Relaxed structures: Hf3Te2

Sheets with different numbers of (001) layers were taken from layered Hf3Te2, stacked as in the bulk. Each sheet stands free in vacuum, and its atoms and in-plane lattice relaxed.

Hf3Te2 (I4/mmm), relaxed in vdW-DF3-opt2 (Quantum ESPRESSO):
{"group": "I4/mmm", "cell": {"a": 3.685, "c": 17.918}, "sites": [["Hf", "2a", 0, 0, 0], ["Hf", "4e", 0, 0, 0.4062], ["Te", "4e", 0, 0, 0.1688]]}

A sheet of Hf3Te2 (I4/mmm), 1 layer, relaxed in r2SCAN+D3(BJ) (our DFT code):
5
Lattice="3.6833 0 0 0 3.6833 0 0 0 19.1474" pbc="T T F"
Te 0 0 6.547
Hf 1.842 1.842 7.871
Hf 0 0 9.574
Hf 1.842 1.842 11.277
Te 0 0 12.601

A sheet of Hf3Te2 (I4/mmm), 1 layer, relaxed in rVV10 (our DFT code):
5
Lattice="3.7214 0 0 0 3.7214 0 0 0 19.1474" pbc="T T F"
Te 0 0 6.496
Hf 1.861 1.861 7.878
Hf 0 0 9.574
Hf 1.861 1.861 11.269
Te 0 0 12.651

A sheet of Hf3Te2 (I4/mmm), 1 layer, relaxed in vdW-DF3-opt2 (Quantum ESPRESSO):
5
Lattice="3.682 0 0 0 3.682 0 0 0 19.1474" pbc="T T F"
Te 0 0 6.545
Hf 1.841 1.841 7.901
Hf 0 0 9.574
Hf 1.841 1.841 11.247
Te 0 0 12.602

A sheet of Hf3Te2 (I4/mmm), 1 layer, relaxed in r2SCAN+rVV10 (VASP):
5
Lattice="3.6803 0 0 0 3.6803 0 0 0 19.1474" pbc="T T F"
Te 0 0 6.545
Hf 1.84 1.84 7.872
Hf 0 0 9.574
Hf 1.84 1.84 11.275
Te 0 0 12.602

A sheet of Hf3Te2 (I4/mmm), 2 layers, relaxed in r2SCAN+D3(BJ) (our DFT code):
10
Lattice="3.6806 0 0 0 3.6806 0 0 0 28.3984" pbc="T T F"
Te 0 0 6.62
Hf 1.84 1.84 7.945
Hf 0 0 9.649
Hf 1.84 1.84 11.37
Te 0 0 12.674
Te 1.84 1.84 15.724
Hf 0 0 17.028
Hf 1.84 1.84 18.749
Hf 0 0 20.453
Te 1.84 1.84 21.778

A sheet of Hf3Te2 (I4/mmm), 2 layers, relaxed in rVV10 (our DFT code):
10
Lattice="3.7221 0 0 0 3.7221 0 0 0 28.3984" pbc="T T F"
Te 0 0 6.497
Hf 1.861 1.861 7.881
Hf 0 0 9.574
Hf 1.861 1.861 11.283
Te 0 0 12.652
Te 1.861 1.861 15.747
Hf 0 0 17.115
Hf 1.861 1.861 18.824
Hf 0 0 20.517
Te 1.861 1.861 21.901

A sheet of Hf3Te2 (I4/mmm), 2 layers, relaxed in vdW-DF3-opt2 (Quantum ESPRESSO):
10
Lattice="3.682 0 0 0 3.682 0 0 0 28.3984" pbc="T T F"
Te 0 0 6.675
Hf 1.841 1.841 8.033
Hf 0 0 9.703
Hf 1.841 1.841 11.397
Te 0 0 12.735
Te 1.841 1.841 15.664
Hf 0 0 17.001
Hf 1.841 1.841 18.696
Hf 0 0 20.365
Te 1.841 1.841 21.724

A sheet of Hf3Te2 (I4/mmm), 2 layers, relaxed in r2SCAN+rVV10 (VASP):
10
Lattice="3.6803 0 0 0 3.6803 0 0 0 28.3984" pbc="T T F"
Te 0 0 6.596
Hf 1.84 1.84 7.924
Hf 0 0 9.624
Hf 1.84 1.84 11.341
Te 0 0 12.653
Te 1.84 1.84 15.746
Hf 0 0 17.057
Hf 1.84 1.84 18.774
Hf 0 0 20.474
Te 1.84 1.84 21.802

A sheet of Hf3Te2 (I4/mmm), 3 layers, relaxed in r2SCAN+D3(BJ) (our DFT code):
15
Lattice="3.6799 0 0 0 3.6799 0 0 0 37.6494" pbc="T T F"
Te 0 0 6.692
Hf 1.84 1.84 8.018
Hf 0 0 9.721
Hf 1.84 1.84 11.441
Te 0 0 12.746
Te 1.84 1.84 15.801
Hf 0 0 17.107
Hf 1.84 1.84 18.825
Hf 0 0 20.543
Te 1.84 1.84 21.849
Te 0 0 24.903
Hf 1.84 1.84 26.208
Hf 0 0 27.928
Hf 1.84 1.84 29.632
Te 0 0 30.957

A sheet of Hf3Te2 (I4/mmm), 3 layers, relaxed in rVV10 (our DFT code):
15
Lattice="3.7225 0 0 0 3.7225 0 0 0 37.6494" pbc="T T F"
Te 0 0 6.502
Hf 1.861 1.861 7.887
Hf 0 0 9.579
Hf 1.861 1.861 11.287
Te 0 0 12.656
Te 1.861 1.861 15.748
Hf 0 0 17.118
Hf 1.861 1.861 18.825
Hf 0 0 20.531
Te 1.861 1.861 21.901
Te 0 0 24.994
Hf 1.861 1.861 26.362
Hf 0 0 28.071
Hf 1.861 1.861 29.763
Te 0 0 31.147

A sheet of Hf3Te2 (I4/mmm), 3 layers, relaxed in vdW-DF3-opt2 (Quantum ESPRESSO):
15
Lattice="3.6831 0 0 0 3.6831 0 0 0 37.6494" pbc="T T F"
Te 0 0 6.825
Hf 1.842 1.842 8.186
Hf 0 0 9.851
Hf 1.842 1.842 11.544
Te 0 0 12.881
Te 1.842 1.842 15.797
Hf 0 0 17.139
Hf 1.842 1.842 18.825
Hf 0 0 20.511
Te 1.842 1.842 21.853
Te 0 0 24.768
Hf 1.842 1.842 26.105
Hf 0 0 27.798
Hf 1.842 1.842 29.464
Te 0 0 30.824

A sheet of Hf3Te2 (I4/mmm), 3 layers, relaxed in r2SCAN+rVV10 (VASP):
15
Lattice="3.6808 0 0 0 3.6808 0 0 0 37.6494" pbc="T T F"
Te 0 0 6.669
Hf 1.84 1.84 7.998
Hf 0 0 9.697
Hf 1.84 1.84 11.412
Te 0 0 12.723
Te 1.84 1.84 15.798
Hf 0 0 17.11
Hf 1.84 1.84 18.825
Hf 0 0 20.539
Te 1.84 1.84 21.851
Te 0 0 24.926
Hf 1.84 1.84 26.237
Hf 0 0 27.953
Hf 1.84 1.84 29.652
Te 0 0 30.98
